Relaxed structures: Ba2Ti2O5

In Ba2Ti2O5, one Ti atom in 8 was replaced by Mn, Hf or Pb. All runs used one cell of 36 atoms, in which the atoms and the lattice relaxed.

Ba2Ti2O5 (P4/mmm), relaxed in r2SCAN:
{"group": "P4/mmm", "cell": {"a": 3.972, "c": 8.173}, "sites": [["Ba", "1a", 0, 0, 0], ["Ba", "1b", 0, 0, 0.5], ["O", "1c", 0.5, 0.5, 0], ["O", "4i", 0, 0.5, 0.2568], ["Ti", "2h", 0.5, 0.5, 0.2403]]}

Ba2Ti2O5 (P4/mmm), relaxed in r2SCAN+rVV10:
{"group": "P4/mmm", "cell": {"a": 3.963, "c": 8.122}, "sites": [["Ba", "1c", 0.5, 0.5, 0], ["Ba", "1d", 0.5, 0.5, 0.5], ["O", "1a", 0, 0, 0], ["O", "4i", 0, 0.5, 0.2572], ["Ti", "2g", 0, 0, 0.2412]]}

Ba2Ti2O5 (P4/mmm), relaxed in HSE06:
{"group": "P4/mmm", "cell": {"a": 3.946, "c": 8.191}, "sites": [["Ba", "1a", 0, 0, 0], ["Ba", "1b", 0, 0, 0.5], ["O", "1c", 0.5, 0.5, 0], ["O", "4i", 0, 0.5, 0.2551], ["Ti", "2h", 0.5, 0.5, 0.2409]]}

Mn substituting for Ti in Ba2Ti2O5 (P4/mmm), 1 in 8, spin-polarized, relaxed in r2SCAN:
{"group": "I4mm", "cell": {"a": 7.99, "c": 16.346}, "sites": [["Ba", "8c", 0.2492, 0.2492, 0.2511], ["Ba", "8c", 0.2499, 0.2499, 0.4987], ["Mn", "2a", 0, 0, 0.3772], ["O", "2a", 0, 0, 0.2444], ["O", "2a", 0, 0, 0.7501], ["O", "4b", 0, 0.5, 0.2496], ["O", "8d", 0, 0.2467, 0.8776], ["O", "8d", 0, 0.2497, 0.1187], ["O", "8d", 0, 0.2504, 0.6219], ["O", "8d", 0, 0.2644, 0.3835], ["Ti", "2a", 0, 0, 0.1327], ["Ti", "2a", 0, 0, 0.6286], ["Ti", "2a", 0, 0, 0.8664], ["Ti", "4b", 0, 0.5, 0.1301], ["Ti", "4b", 0, 0.5, 0.3673]]}

Mn substituting for Ti in Ba2Ti2O5 (P4/mmm), 1 in 8, spin-polarized, relaxed in PBEsol (doubtful):
{"group": "I4mm", "cell": {"a": 7.922, "c": 16.12}, "sites": [["Ba", "8c", 0.2484, 0.2484, 0.2519], ["Ba", "8c", 0.2491, 0.2491, 0.4988], ["Mn", "2a", 0, 0, 0.3763], ["O", "2a", 0, 0, 0.2451], ["O", "2a", 0, 0, 0.7497], ["O", "4b", 0, 0.5, 0.2491], ["O", "8d", 0, 0.2479, 0.8786], ["O", "8d", 0, 0.25, 0.1179], ["O", "8d", 0, 0.2503, 0.6211], ["O", "8d", 0, 0.2601, 0.3824], ["Ti", "2a", 0, 0, 0.1311], ["Ti", "2a", 0, 0, 0.6303], ["Ti", "2a", 0, 0, 0.8687], ["Ti", "4b", 0, 0.5, 0.1295], ["Ti", "4b", 0, 0.5, 0.3695]]}

Mn substituting for Ti in Ba2Ti2O5 (P4/mmm), 1 in 8, spin-polarized, relaxed in r2SCAN+rVV10:
{"group": "I4mm", "cell": {"a": 7.97, "c": 16.243}, "sites": [["Ba", "8c", 0.249, 0.249, 0.2512], ["Ba", "8c", 0.2498, 0.2498, 0.4987], ["Mn", "2a", 0, 0, 0.3775], ["O", "2a", 0, 0, 0.2447], ["O", "2a", 0, 0, 0.7501], ["O", "4b", 0, 0.5, 0.2495], ["O", "8d", 0, 0.247, 0.878], ["O", "8d", 0, 0.2497, 0.1186], ["O", "8d", 0, 0.2505, 0.6217], ["O", "8d", 0, 0.2638, 0.3833], ["Ti", "2a", 0, 0, 0.1322], ["Ti", "2a", 0, 0, 0.6284], ["Ti", "2a", 0, 0, 0.867], ["Ti", "4b", 0, 0.5, 0.1297], ["Ti", "4b", 0, 0.5, 0.3679]]}

Mn substituting for Ti in Ba2Ti2O5 (P4/mmm), 1 in 8, spin-polarized, relaxed in HSE06:
{"group": "I4mm", "cell": {"a": 7.98, "c": 16.376}, "sites": [["Ba", "8c", 0.2487, 0.2487, 0.4988], ["Ba", "8c", 0.25, 0.25, 0.2493], ["Mn", "2a", 0, 0, 0.3752], ["O", "2a", 0, 0, 0.2422], ["O", "2a", 0, 0, 0.7547], ["O", "4b", 0, 0.5, 0.2528], ["O", "8d", 0, 0.2423, 0.6238], ["O", "8d", 0, 0.2459, 0.8797], ["O", "8d", 0, 0.2472, 0.1179], ["O", "8d", 0, 0.2666, 0.3831], ["Ti", "2a", 0, 0, 0.1321], ["Ti", "2a", 0, 0, 0.6283], ["Ti", "2a", 0, 0, 0.867], ["Ti", "4b", 0, 0.5, 0.1266], ["Ti", "4b", 0, 0.5, 0.3658]]}

Hf substituting for Ti in Ba2Ti2O5 (P4/mmm), 1 in 8, relaxed in r2SCAN:
{"group": "I4mm", "cell": {"a": 7.993, "c": 16.393}, "sites": [["Ba", "8c", 0.2459, 0.2459, 0.7479], ["Ba", "8c", 0.2461, 0.2461, 0.0013], ["Hf", "2a", 0, 0, 0.3745], ["O", "2a", 0, 0, 0.2508], ["O", "2a", 0, 0, 0.7489], ["O", "4b", 0, 0.5, 0.2504], ["O", "8d", 0, 0.2494, 0.8764], ["O", "8d", 0, 0.2494, 0.1225], ["O", "8d", 0, 0.2511, 0.6214], ["O", "8d", 0, 0.2573, 0.3815], ["Ti", "2a", 0, 0, 0.1299], ["Ti", "2a", 0, 0, 0.6253], ["Ti", "2a", 0, 0, 0.8683], ["Ti", "4b", 0, 0.5, 0.1297], ["Ti", "4b", 0, 0.5, 0.3692]]}

Hf substituting for Ti in Ba2Ti2O5 (P4/mmm), 1 in 8, relaxed in PBEsol:
{"group": "I4mm", "cell": {"a": 7.957, "c": 16.143}, "sites": [["Ba", "8c", 0.2458, 0.2458, 0.0013], ["Ba", "8c", 0.2458, 0.2458, 0.7477], ["Hf", "2a", 0, 0, 0.3754], ["O", "2a", 0, 0, 0.2507], ["O", "2a", 0, 0, 0.7483], ["O", "4b", 0, 0.5, 0.2503], ["O", "8d", 0, 0.2494, 0.8769], ["O", "8d", 0, 0.2496, 0.122], ["O", "8d", 0, 0.251, 0.6204], ["O", "8d", 0, 0.2575, 0.3828], ["Ti", "2a", 0, 0, 0.129], ["Ti", "2a", 0, 0, 0.6251], ["Ti", "2a", 0, 0, 0.869], ["Ti", "4b", 0, 0.5, 0.1291], ["Ti", "4b", 0, 0.5, 0.3697]]}

Hf substituting for Ti in Ba2Ti2O5 (P4/mmm), 1 in 8, relaxed in r2SCAN+rVV10:
{"group": "I4mm", "cell": {"a": 7.976, "c": 16.284}, "sites": [["Ba", "8c", 0.246, 0.246, 0.0013], ["Ba", "8c", 0.2461, 0.2461, 0.748], ["Hf", "2a", 0, 0, 0.3753], ["O", "2a", 0, 0, 0.2508], ["O", "2a", 0, 0, 0.7487], ["O", "4b", 0, 0.5, 0.2503], ["O", "8d", 0, 0.2494, 0.8766], ["O", "8d", 0, 0.2494, 0.1224], ["O", "8d", 0, 0.2511, 0.6211], ["O", "8d", 0, 0.2574, 0.3816], ["Ti", "2a", 0, 0, 0.1296], ["Ti", "2a", 0, 0, 0.6247], ["Ti", "2a", 0, 0, 0.8687], ["Ti", "4b", 0, 0.5, 0.1292], ["Ti", "4b", 0, 0.5, 0.3697]]}

Hf substituting for Ti in Ba2Ti2O5 (P4/mmm), 1 in 8, relaxed in HSE06:
{"group": "I4mm", "cell": {"a": 7.949, "c": 16.419}, "sites": [["Ba", "8c", 0.2454, 0.2454, 0.7482], ["Ba", "8c", 0.2458, 0.2458, 0.0013], ["Hf", "2a", 0, 0, 0.3756], ["O", "2a", 0, 0, 0.2504], ["O", "2a", 0, 0, 0.7499], ["O", "4b", 0, 0.5, 0.2504], ["O", "8d", 0, 0.2489, 0.1229], ["O", "8d", 0, 0.2491, 0.8758], ["O", "8d", 0, 0.2513, 0.6222], ["O", "8d", 0, 0.2583, 0.3804], ["Ti", "2a", 0, 0, 0.1308], ["Ti", "2a", 0, 0, 0.6236], ["Ti", "2a", 0, 0, 0.868], ["Ti", "4b", 0, 0.5, 0.1291], ["Ti", "4b", 0, 0.5, 0.3696]]}
